Relaxed structures: NbN

In NbN, every Nb atom was replaced by Zr, Mo, Hf or Ta. Each began in the structure of NbN, and the atoms and the lattice relaxed within its symmetry.

MoN (P63/mmc), relaxed in PBE (VASP):
{"group": "P6_3/mmc", "cell": {"a": 2.924, "c": 5.493}, "sites": [["Mo", "2c", "1/3", "2/3", 0.25], ["N", "2a", 0, 0, 0]]}

MoN (P63/mmc), relaxed in PBEsol (SIESTA):
{"group": "P6_3/mmc", "cell": {"a": 2.903, "c": 5.453}, "sites": [["Mo", "2c", "1/3", "2/3", 0.25], ["N", "2a", 0, 0, 0]]}

MoN (P63/mmc), held on the lattice of NbN, relaxed in PBE (VASP):
{"group": "P6_3/mmc", "cell": {"a": 2.982, "c": 5.567}, "sites": [["Mo", "2c", "1/3", "2/3", 0.25], ["N", "2a", 0, 0, 0]]}

MoN (P63/mmc), held on the lattice of NbN, relaxed in PBEsol (SIESTA):
{"group": "P6_3/mmc", "cell": {"a": 2.964, "c": 5.53}, "sites": [["Mo", "2c", "1/3", "2/3", 0.25], ["N", "2a", 0, 0, 0]]}
